Crystal record: PtNi3SiGe3 (Pm)

The starting structure is that of NiGe (Pnma), with 1/4 of the Ni replaced by Pt and 1/4 of the Ge replaced by Si in one ordered arrangement.

VASP relaxed the cell in PBEsol, with PBE PAW potentials (Si, Ni, Ge_d, Pt), a 500 eV cutoff, Gaussian smearing of 0.1 eV. A copy was also relaxed with the machine-learned potential PET-OMat-S.

Computing times, on virtual CPUs of a shared server
Method | k-points | One run
PBEsol (VASP) | 7×11×7 | 4.6 min on 2 CPUs
PET-OMat-S | n/a | under 1 s on 1 CPU
One run is the wall time to compute the 8-atom cell from scratch, at fixed geometry with those k-points, plus any analysis of its bands, orbitals and charges, which differs between methods.

The density of states is a broadened average over interpolated bands, and can be 20% or more from the value at the Fermi level itself. The properties listed below are for a state with no moment on Ni.

The crystal is monoclinic (Pm). Its primitive cell in fractional coordinates:
a, b, c = 5.341, 3.489, 5.844 Å; α, β, γ = 90°, 90.46°, 90°
Si 0.1837 0 0.3981
Ni 0.4872 0.5 0.3082
Ni 0.004 0 0.8114
Ni 0.998 0.5 0.1995
Ge 0.6952 0 0.0992
Ge 0.3032 0.5 0.9257
Ge 0.8303 0.5 0.5772
Pt 0.4984 0 0.6807

Property | PBEsol | PET-OMat-S
Formation energy (eV/atom) | −0.453 | −0.369
Volume per atom (Å³) | 13.61 | 14.15
Bulk modulus (GPa) | n/a | 139
Density of states at E_F (states/eV per atom) | 0.33 | n/a

It has no band gap in PBEsol.

At 0 K, PET-OMat-S finds no imaginary vibration in a supercell of 64 atoms.